CaCr3Co4O12 (Im-3)

The starting structure is that of CaCo4Cu3O12 (Im-3), with Cu replaced by Cr.

VASP relaxed the atoms and the lattice in PBE+U, with PBE PAW potentials (O, Ca_pv, Cr_pv, Co), a 520 eV cutoff, Gaussian smearing of 0.05 eV, U = 3.7 eV on Cr d, U = 3.32 eV on Co d and 5×5×5 k-points along the computed cell's own vectors. r2SCAN was run once at that geometry, with no U, from the same starting spins. Its potential for Cr has the 3p shell in the core. The spins are collinear and spin–orbit coupling is left out, so no moment has an orbital part. An atom's moment is the part within a sphere round it, so the atoms' moments needn't add up to the cell's. In a test, such moments on V to Ni lay typically 0.2 to 0.4 μB from measured ordered moments. In a test, a search of spin orders like the one below ended with antiparallel spins for three in four known antiferromagnets, and with parallel ones for seven in eight ferromagnets.

Computing times, on virtual CPUs of a shared server
Method | k-points | Work | Runs | Total CPU time
PBE+U (VASP) | 5×5×5 | 1 cell of 20 atoms, relaxed | 10 | 19 h
r2SCAN (VASP) | 5×5×5 | 1 cell of 20 atoms, fixed geometry | 1 | 2.8 h
A total includes any relaxation, mostly from another method's geometry, and further runs for band edges, spin states, other properties or references, whose cells and meshes can differ.

A machine-learned potential finds that the relaxed structure, once disturbed, distorts and gains about 46 meV per atom or more. In a metal, r2SCAN tends to overstate moments. The PBE+U formation energy is against the pure elements, each relaxed by the same method but with no U on Cr or Co. It includes the fitted corrections of Wang et al. (2021) that the Materials Project uses: −0.687 eV for each O, −1.999 eV for each Cr and −1.638 eV for each Co. In a test on known compounds, such values lay typically 0.05 eV per atom from measured enthalpies, and over 0.18 in one case of ten. It doesn't show whether the crystal is stable against other compounds.

The crystal is cubic, Im-3 (No. 204), with a = 7.338 Å. These and the sites are of the conventional cell, and the computed one has 20 atoms.

Element | Site | Position | Spin moment in PBE+U (μB) | Spin moment in r2SCAN (μB)
O | 24g | 0, 0.1877, 0.3084 | −0.08 | −0.03
Ca | 2a | 0, 0, 0 | 0.00 | 0.00
Cr | 6b | 0, 0, 1/2 | 3.01 | 2.95
Co | 8c | 1/4, 1/4, 1/4 | 1.90 | 1.78

Net spin moment of the 20-atom cell: PBE+U gives 16.00 μB, r2SCAN gives 16.00 μB
Formation energy: PBE+U gives −1.720 eV/atom
Volume: PBE+U gives 9.88 Å³ per atom

In PBE+U the state given has parallel spins, and no gap or one of under 0.1 eV. Its spins started with sizes of 4 μB on Cr and 4 μB on Co. The crystal was first relaxed from a start with parallel spins, and two other patterns of signs were then tried at that geometry. The first state is the one given. The nearest other had antiparallel spins that don't cancel, with a net moment of 2.00 μB for this cell, and lay 38 meV per atom of Co or Cr above it. An order that wasn't tried may lie lower. The same was done from low starting moments on Co, which ended 3 meV per atom higher, with no moment on Co. The relaxation kept the symmetry of the atoms and their starting spins. Any distortions of under 0.02 Å were then averaged out.